Relaxed structures: Ag7In3

In Ag7In3, every In atom was replaced by Ga, Pb or Bi. Each began in the structure of Ag7In3, and the atoms and the lattice relaxed within its symmetry.

Ag7In3 (C2/m), relaxed in PBEsol:
{"group": "C2/m", "cell": {"a": 15.009, "b": 4.196, "c": 5.868, "beta": 102.45}, "sites": [["Ag", "2a", 0, 0, 0], ["Ag", "4i", 0.0971, 0.5, 0.304], ["Ag", "4i", 0.1006, 0.5, 0.8042], ["Ag", "4i", 0.2007, 0, 0.605], ["In", "2c", 0, 0, 0.5], ["In", "4i", 0.1963, 0, 0.1139]]}

Ag7In3 (C2/m), relaxed in HSE06:
{"group": "C2/m", "cell": {"a": 15.232, "b": 4.285, "c": 5.962, "beta": 102.52}, "sites": [["Ag", "2a", 0, 0, 0], ["Ag", "4i", 0.0969, 0.5, 0.3035], ["Ag", "4i", 0.1009, 0.5, 0.8044], ["Ag", "4i", 0.2007, 0, 0.6041], ["In", "2c", 0, 0, 0.5], ["In", "4i", 0.1969, 0, 0.1134]]}

Ag7Ga3 (C2/m), relaxed in PBEsol:
{"group": "C2/m", "cell": {"a": 14.439, "b": 4.09, "c": 5.675, "beta": 102.25}, "sites": [["Ag", "2a", 0, 0, 0], ["Ag", "4i", 0.0935, 0.5, 0.3142], ["Ag", "4i", 0.1077, 0.5, 0.8203], ["Ag", "4i", 0.2035, 0, 0.6122], ["Ga", "2c", 0, 0, 0.5], ["Ga", "4i", 0.1974, 0, 0.1152]]}

Ag7Ga3 (C2/m), relaxed in HSE06:
{"group": "C2/m", "cell": {"a": 14.607, "b": 4.183, "c": 5.753, "beta": 101.04}, "sites": [["Ag", "2a", 0, 0, 0], ["Ag", "4i", 0.0938, 0.5, 0.3104], ["Ag", "4i", 0.1069, 0.5, 0.8161], ["Ag", "4i", 0.2025, 0, 0.6063], ["Ga", "2c", 0, 0, 0.5], ["Ga", "4i", 0.1997, 0, 0.109]]}

Ag7Pb3 (C2/m), relaxed in PBEsol:
{"group": "C2/m", "cell": {"a": 15.641, "b": 4.316, "c": 6.071, "beta": 102.77}, "sites": [["Ag", "2a", 0, 0, 0], ["Ag", "4i", 0.093, 0.5, 0.808], ["Ag", "4i", 0.1003, 0.5, 0.3115], ["Ag", "4i", 0.1995, 0, 0.6023], ["Pb", "2c", 0, 0, 0.5], ["Pb", "4i", 0.1941, 0, 0.1159]]}

Ag7Pb3 (C2/m), relaxed in HSE06:
{"group": "C2/m", "cell": {"a": 15.91, "b": 4.403, "c": 6.169, "beta": 102.49}, "sites": [["Ag", "2a", 0, 0, 0], ["Ag", "4i", 0.094, 0.5, 0.8079], ["Ag", "4i", 0.0992, 0.5, 0.3106], ["Ag", "4i", 0.1999, 0, 0.6029], ["Pb", "2c", 0, 0, 0.5], ["Pb", "4i", 0.194, 0, 0.115]]}

Ag7Bi3 (C2/m), relaxed in PBEsol:
{"group": "C2/m", "cell": {"a": 15.664, "b": 4.326, "c": 6.166, "beta": 102.15}, "sites": [["Ag", "2a", 0, 0, 0], ["Ag", "4i", 0.0933, 0.5, 0.8075], ["Ag", "4i", 0.1009, 0.5, 0.3104], ["Ag", "4i", 0.2006, 0, 0.6003], ["Bi", "2c", 0, 0, 0.5], ["Bi", "4i", 0.1929, 0, 0.1162]]}

Ag7Bi3 (C2/m), relaxed in HSE06:
{"group": "C2/m", "cell": {"a": 15.875, "b": 4.382, "c": 6.318, "beta": 101.99}, "sites": [["Ag", "2a", 0, 0, 0], ["Ag", "4i", 0.0951, 0.5, 0.8069], ["Ag", "4i", 0.0988, 0.5, 0.3046], ["Ag", "4i", 0.2008, 0, 0.5996], ["Bi", "2c", 0, 0, 0.5], ["Bi", "4i", 0.194, 0, 0.119]]}

Ag7Bi3 (C2/m), held on the lattice of Ag7In3, relaxed in r2SCAN:
{"group": "C2/m", "cell": {"a": 15.162, "b": 4.246, "c": 5.935, "beta": 102.35}, "sites": [["Ag", "2a", 0, 0, 0], ["Ag", "4i", 0.0948, 0.5, 0.8069], ["Ag", "4i", 0.1001, 0.5, 0.3087], ["Ag", "4i", 0.2003, 0, 0.6036], ["Bi", "2c", 0, 0, 0.5], ["Bi", "4i", 0.1941, 0, 0.1178]]}

Ag7Bi3 (C2/m), held on the lattice of Ag7In3, relaxed in PBEsol:
{"group": "C2/m", "cell": {"a": 15.002, "b": 4.196, "c": 5.868, "beta": 102.37}, "sites": [["Ag", "2a", 0, 0, 0], ["Ag", "4i", 0.0954, 0.5, 0.8055], ["Ag", "4i", 0.1003, 0.5, 0.3087], ["Ag", "4i", 0.2002, 0, 0.6039], ["Bi", "2c", 0, 0, 0.5], ["Bi", "4i", 0.1939, 0, 0.1165]]}

Ag7Bi3 (C2/m), held on the lattice of Ag7In3, relaxed in HSE06:
{"group": "C2/m", "cell": {"a": 15.227, "b": 4.286, "c": 5.961, "beta": 102.47}, "sites": [["Ag", "2a", 0, 0, 0], ["Ag", "4i", 0.0958, 0.5, 0.8063], ["Ag", "4i", 0.0995, 0.5, 0.3072], ["Ag", "4i", 0.2004, 0, 0.6047], ["Bi", "2c", 0, 0, 0.5], ["Bi", "4i", 0.1943, 0, 0.1182]]}
